Relaxed structures: UIr2Ge2

In UIr2Ge2, one Ir atom in 10 was replaced by Ru, Pd or Pt. All runs used one cell of 25 atoms, in which the atoms and the lattice relaxed.

UIr2Ge2 (I4/mmm), spin-polarized, not the ground state, relaxed in PBEsol:
{"group": "I4/mmm", "cell": {"a": 4.064, "c": 10.333}, "sites": [["Ge", "4e", 0, 0, 0.3831], ["Ir", "4d", 0, 0.5, 0.25], ["U", "2a", 0, 0, 0]]}

Ru substituting for Ir in UIr2Ge2 (I4/mmm), 1 in 10, spin-polarized, not the ground state, relaxed in PBEsol:
{"group": "I-4", "cell": {"a": 9.117, "c": 10.265}, "sites": [["Ge", "4f", 0, 0.5, 0.6325], ["Ge", "8g", 0.0987, 0.1969, 0.1309], ["Ge", "8g", 0.0999, 0.1999, 0.3665], ["Ir", "2b", 0, 0, 0.5], ["Ir", "8g", 0.1003, 0.6985, 0.0003], ["Ir", "8g", 0.1009, 0.7005, 0.4991], ["Ru", "2a", 0, 0, 0], ["U", "2c", 0, 0.5, 0.25], ["U", "8g", 0.1006, 0.2002, 0.7498]]}

Pd substituting for Ir in UIr2Ge2 (I4/mmm), 1 in 10, spin-polarized, not the ground state, relaxed in PBEsol:
{"group": "I-4", "cell": {"a": 9.07, "c": 10.384}, "sites": [["Ge", "4f", 0, 0.5, 0.6332], ["Ge", "8g", 0.099, 0.1999, 0.1347], ["Ge", "8g", 0.1012, 0.1996, 0.367], ["Ir", "2b", 0, 0, 0.5], ["Ir", "8g", 0.1001, 0.6992, 0.4984], ["Ir", "8g", 0.1002, 0.7001, 0.9993], ["Pd", "2a", 0, 0, 0], ["U", "2c", 0, 0.5, 0.25], ["U", "8g", 0.1008, 0.2017, 0.748]]}

Pt substituting for Ir in UIr2Ge2 (I4/mmm), 1 in 10, spin-polarized, not the ground state, relaxed in PBEsol:
{"group": "I-4", "cell": {"a": 9.063, "c": 10.405}, "sites": [["Ge", "4f", 0, 0.5, 0.6336], ["Ge", "8g", 0.1002, 0.2004, 0.3674], ["Ge", "8g", 0.1005, 0.2031, 0.1355], ["Ir", "2b", 0, 0, 0.5], ["Ir", "8g", 0.0995, 0.6995, 0.5007], ["Ir", "8g", 0.0999, 0.7012, 0.9989], ["Pt", "2a", 0, 0, 0], ["U", "2c", 0, 0.5, 0.25], ["U", "8g", 0.0999, 0.2004, 0.749]]}
